Relaxed structures: InAl5

In InAl5, every Al atom was replaced by Mg, Si or Zn. Each began in the structure of InAl5, and the atoms and the lattice relaxed within its symmetry.

InAl5 (P4/mmm), relaxed in N12 (VASP):
{"group": "P4/mmm", "cell": {"a": 2.907, "c": 12.428}, "sites": [["Al", "1d", 0.5, 0.5, 0.5], ["Al", "2g", 0, 0, 0.3439], ["Al", "2h", 0.5, 0.5, 0.1922], ["In", "1a", 0, 0, 0]]}

InAl5 (P4/mmm), relaxed in optB88-vdW (VASP):
{"group": "P4/mmm", "cell": {"a": 2.998, "c": 12.435}, "sites": [["Al", "1d", 0.5, 0.5, 0.5], ["Al", "2g", 0, 0, 0.3432], ["Al", "2h", 0.5, 0.5, 0.1912], ["In", "1a", 0, 0, 0]]}

InAl5 (P4/mmm), relaxed in BEEF-vdW (VASP):
{"group": "P4/mmm", "cell": {"a": 2.972, "c": 12.378}, "sites": [["Al", "1d", 0.5, 0.5, 0.5], ["Al", "2g", 0, 0, 0.3438], ["Al", "2h", 0.5, 0.5, 0.1919], ["In", "1a", 0, 0, 0]]}

InAl5 (P4/mmm), relaxed in LAK (VASP):
{"group": "P4/mmm", "cell": {"a": 2.945, "c": 12.263}, "sites": [["Al", "1d", 0.5, 0.5, 0.5], ["Al", "2g", 0, 0, 0.3435], ["Al", "2h", 0.5, 0.5, 0.1918], ["In", "1a", 0, 0, 0]]}

InAl5 (P4/mmm), relaxed in HSE06 (our DFT code):
{"group": "P4/mmm", "cell": {"a": 2.987, "c": 12.146}, "sites": [["Al", "1d", 0.5, 0.5, 0.5], ["Al", "2g", 0, 0, 0.3482], ["Al", "2h", 0.5, 0.5, 0.1921], ["In", "1a", 0, 0, 0]]}

InMg5 (P4/mmm), relaxed in PBEsol (our DFT code):
{"group": "P4/mmm", "cell": {"a": 3.187, "c": 13.38}, "sites": [["In", "1a", 0, 0, 0], ["Mg", "1d", 0.5, 0.5, 0.5], ["Mg", "2g", 0, 0, 0.3324], ["Mg", "2h", 0.5, 0.5, 0.1642]]}

InMg5 (P4/mmm), relaxed in optB88-vdW (VASP):
{"group": "P4/mmm", "cell": {"a": 3.22, "c": 13.325}, "sites": [["In", "1a", 0, 0, 0], ["Mg", "1d", 0.5, 0.5, 0.5], ["Mg", "2g", 0, 0, 0.3335], ["Mg", "2h", 0.5, 0.5, 0.167]]}

InMg5 (P4/mmm), relaxed in BEEF-vdW (VASP):
{"group": "P4/mmm", "cell": {"a": 3.25, "c": 13.316}, "sites": [["In", "1a", 0, 0, 0], ["Mg", "1d", 0.5, 0.5, 0.5], ["Mg", "2g", 0, 0, 0.3352], ["Mg", "2h", 0.5, 0.5, 0.1697]]}

InMg5 (P4/mmm), relaxed in LAK (VASP):
{"group": "P4/mmm", "cell": {"a": 3.188, "c": 13.502}, "sites": [["In", "1a", 0, 0, 0], ["Mg", "1d", 0.5, 0.5, 0.5], ["Mg", "2g", 0, 0, 0.3353], ["Mg", "2h", 0.5, 0.5, 0.1698]]}

InMg5 (P4/mmm), relaxed in HSE06 (our DFT code):
{"group": "P4/mmm", "cell": {"a": 3.222, "c": 13.373}, "sites": [["In", "1a", 0, 0, 0], ["Mg", "1d", 0.5, 0.5, 0.5], ["Mg", "2g", 0, 0, 0.334], ["Mg", "2h", 0.5, 0.5, 0.1647]]}

InSi5 (P4/mmm), unstable to distortion according to a learned potential, relaxed in PBEsol (our DFT code):
{"group": "P4/mmm", "cell": {"a": 3.302, "c": 9.039}, "sites": [["In", "1a", 0, 0, 0], ["Si", "1d", 0.5, 0.5, 0.5], ["Si", "2g", 0, 0, 0.3527], ["Si", "2h", 0.5, 0.5, 0.2267]]}

InSi5 (P4/mmm), unstable to distortion according to a learned potential, relaxed in optB88-vdW (VASP):
{"group": "P4/mmm", "cell": {"a": 3.414, "c": 9.332}, "sites": [["In", "1a", 0, 0, 0], ["Si", "1d", 0.5, 0.5, 0.5], ["Si", "2g", 0, 0, 0.3544], ["Si", "2h", 0.5, 0.5, 0.2369]]}

InSi5 (P4/mmm), unstable to distortion according to a learned potential, relaxed in BEEF-vdW (VASP):
{"group": "P4/mmm", "cell": {"a": 3.309, "c": 9.442}, "sites": [["In", "1a", 0, 0, 0], ["Si", "1d", 0.5, 0.5, 0.5], ["Si", "2g", 0, 0, 0.358], ["Si", "2h", 0.5, 0.5, 0.2397]]}

InSi5 (P4/mmm), unstable to distortion according to a learned potential, relaxed in LAK (VASP):
{"group": "P4/mmm", "cell": {"a": 3.28, "c": 9.428}, "sites": [["In", "1a", 0, 0, 0], ["Si", "1d", 0.5, 0.5, 0.5], ["Si", "2g", 0, 0, 0.3587], ["Si", "2h", 0.5, 0.5, 0.2431]]}

InSi5 (P4/mmm), unstable to distortion according to a learned potential, relaxed in HSE06 (our DFT code):
{"group": "P4/mmm", "cell": {"a": 3.316, "c": 9.132}, "sites": [["In", "1a", 0, 0, 0], ["Si", "1d", 0.5, 0.5, 0.5], ["Si", "2g", 0, 0, 0.3532], ["Si", "2h", 0.5, 0.5, 0.2306]]}

InZn5 (P4/mmm), unstable to distortion according to a learned potential, relaxed in PBEsol (our DFT code):
{"group": "P4/mmm", "cell": {"a": 2.875, "c": 11.679}, "sites": [["In", "1a", 0, 0, 0], ["Zn", "1d", 0.5, 0.5, 0.5], ["Zn", "2g", 0, 0, 0.3487], ["Zn", "2h", 0.5, 0.5, 0.2003]]}

InZn5 (P4/mmm), unstable to distortion according to a learned potential, relaxed in optB88-vdW (VASP):
{"group": "P4/mmm", "cell": {"a": 2.947, "c": 12.03}, "sites": [["In", "1a", 0, 0, 0], ["Zn", "1d", 0.5, 0.5, 0.5], ["Zn", "2g", 0, 0, 0.3488], ["Zn", "2h", 0.5, 0.5, 0.2008]]}

InZn5 (P4/mmm), unstable to distortion according to a learned potential, relaxed in BEEF-vdW (VASP):
{"group": "P4/mmm", "cell": {"a": 2.984, "c": 12.16}, "sites": [["In", "1a", 0, 0, 0], ["Zn", "1d", 0.5, 0.5, 0.5], ["Zn", "2g", 0, 0, 0.3491], ["Zn", "2h", 0.5, 0.5, 0.2002]]}

InZn5 (P4/mmm), unstable to distortion according to a learned potential, relaxed in LAK (VASP):
{"group": "P4/mmm", "cell": {"a": 2.952, "c": 11.959}, "sites": [["In", "1a", 0, 0, 0], ["Zn", "1d", 0.5, 0.5, 0.5], ["Zn", "2g", 0, 0, 0.3473], ["Zn", "2h", 0.5, 0.5, 0.1978]]}

InZn5 (P4/mmm), unstable to distortion according to a learned potential, relaxed in HSE06 (our DFT code):
{"group": "P4/mmm", "cell": {"a": 2.911, "c": 12.167}, "sites": [["In", "1a", 0, 0, 0], ["Zn", "1d", 0.5, 0.5, 0.5], ["Zn", "2g", 0, 0, 0.3479], ["Zn", "2h", 0.5, 0.5, 0.198]]}

InSi5 (P4/mmm), held on the lattice of InAl5, relaxed in r2SCAN (our DFT code):
{"group": "P4/mmm", "cell": {"a": 2.939, "c": 12.228}, "sites": [["In", "1a", 0, 0, 0], ["Si", "1d", 0.5, 0.5, 0.5], ["Si", "2g", 0, 0, 0.3598], ["Si", "2h", 0.5, 0.5, 0.2263]]}

InSi5 (P4/mmm), held on the lattice of InAl5, relaxed in PBEsol (our DFT code):
{"group": "P4/mmm", "cell": {"a": 2.95, "c": 12.253}, "sites": [["In", "1a", 0, 0, 0], ["Si", "1d", 0.5, 0.5, 0.5], ["Si", "2g", 0, 0, 0.3579], ["Si", "2h", 0.5, 0.5, 0.2215]]}

InSi5 (P4/mmm), held on the lattice of InAl5, relaxed in optB88-vdW (VASP):
{"group": "P4/mmm", "cell": {"a": 2.998, "c": 12.435}, "sites": [["In", "1a", 0, 0, 0], ["Si", "1d", 0.5, 0.5, 0.5], ["Si", "2g", 0, 0, 0.3558], ["Si", "2h", 0.5, 0.5, 0.2218]]}

InSi5 (P4/mmm), held on the lattice of InAl5, relaxed in BEEF-vdW (VASP):
{"group": "P4/mmm", "cell": {"a": 2.972, "c": 12.375}, "sites": [["In", "1a", 0, 0, 0], ["Si", "1d", 0.5, 0.5, 0.5], ["Si", "2g", 0, 0, 0.3629], ["Si", "2h", 0.5, 0.5, 0.2313]]}

InSi5 (P4/mmm), held on the lattice of InAl5, relaxed in LAK (VASP):
{"group": "P4/mmm", "cell": {"a": 2.945, "c": 12.263}, "sites": [["In", "1a", 0, 0, 0], ["Si", "1d", 0.5, 0.5, 0.5], ["Si", "2g", 0, 0, 0.3661], ["Si", "2h", 0.5, 0.5, 0.2407]]}

InSi5 (P4/mmm), held on the lattice of InAl5, relaxed in HSE06 (our DFT code):
{"group": "P4/mmm", "cell": {"a": 2.987, "c": 12.148}, "sites": [["In", "1a", 0, 0, 0], ["Si", "1d", 0.5, 0.5, 0.5], ["Si", "2g", 0, 0, 0.3613], ["Si", "2h", 0.5, 0.5, 0.2246]]}
